Trigonal NiAuIn2 from first principles

NiAuIn2 was derived from PtAuAg2 (R3m) by replacing Pt by Ni, then replacing Ag by In.

Structure relaxed by r2SCAN in our DFT code. Relaxed separately: the hybrid HSE06 (our DFT code) and PBEsol (our DFT code).

Computing times, on virtual CPUs of a shared AMD EPYC server
Method | k-points | One run
r2SCAN (our DFT code) | 14×14×14 | 2.3 min on 1 CPU
PBEsol (our DFT code) | 14×14×14 | 79 s on 1 CPU
OFR2 (VASP) | 14×14×14 | not given
r2SCAN (our DFT code, second run) | 14×14×14 | 2 min on 2 CPUs
HSE06 (our DFT code) | 11×11×11 | 52 s on 12 CPUs
HISS (our DFT code) | 11×11×11 | 61 s on 12 CPUs
RPA@PBEsol (VASP) | n/a | not given
PBEsol+DMFT (w2dynamics) | 12×12×12 | not given
One run is the wall time to compute the 4-atom cell from scratch, at fixed geometry with those k-points, plus any analysis of its bands, orbitals and charges, which differs between methods. The RPA's time for a cell covers about twenty starts of its program, on the primitive cell and several k-meshes, which count as one run. DMFT's k-points and times are for primitive cells, which can have fewer atoms, and one run covers its bands and all the iterations of its loop.

The cell's proportions changed by 22% as it relaxed. A machine-learned potential finds that this structure, once disturbed, distorts and gains at least 140 meV per atom. The properties listed below are for a state with no moment on Ni. The Fermi velocity is from interpolated bands, which at times puts it 10 to 20% too low. HSE06 tends to make a metal's bands too wide and its moments too large, so a GGA is often nearer to measurement. The density of states is a broadened average over interpolated bands, and can be 20% or more from the value at the Fermi level itself.

Property | r2SCAN | HSE06 | PBEsol
Formation energy (eV/atom) | 0.087 | 0.090 | 0.092
Volume per atom (Å³) | 19.50 | 19.56 | 18.74
Density of states at E_F (states/eV per atom) | 0.47 | 0.40 | 0.51
Highest phonon at Γ (cm⁻¹) | 216 | 216 | 227
Mean Fermi velocity (10⁵ m/s) | 6.5 | 7.6 | 5.7

It has no band gap in r2SCAN, and the states at the Fermi level are mainly Ni d and In p. It has none in HSE06 or HISS either. Dynamical mean-field theory (PBEsol+DMFT in w2dynamics; U = 8.5 eV and J = 0.93 eV on Ni d) describes the paramagnet at 600 K. Such results depend on U and J. The paramagnet is a Fermi liquid. It has a mass enhancement of 1.3 and no large unscreened d moment.

At 0 K, r2SCAN finds no imaginary vibration at the zone centre, though PBEsol finds almost no stiffness against one strain. In r2SCAN it is unstable against its elements. The RPA's numerical error is about 5 meV per atom in a crystal with a clear gap and 15 in one without (40 in a magnetic metal), or at times three times that, so it doesn't resolve smaller differences. Its formation energies count from magnetic elements whose own energies can be 0.1 to 0.2 eV per atom off. In RPA@PBEsol (VASP), at the r2SCAN geometry and so with some strain energy, this crystal's formation energy from the elements is 0.089 eV/atom.

data_NiAuIn2
_symmetry_space_group_name_H-M 'R3m'
_symmetry_Int_Tables_number 160
_cell_length_a 3.317
_cell_length_b 3.317
_cell_length_c 24.569
_cell_angle_alpha 90
_cell_angle_beta 90
_cell_angle_gamma 120
loop_
_atom_site_label
_atom_site_fract_x
_atom_site_fract_y
_atom_site_fract_z
In1 0 0 0.2661
In2 0 0 0.4928
Ni1 0 0 0.0035
Au1 0 0 0.7403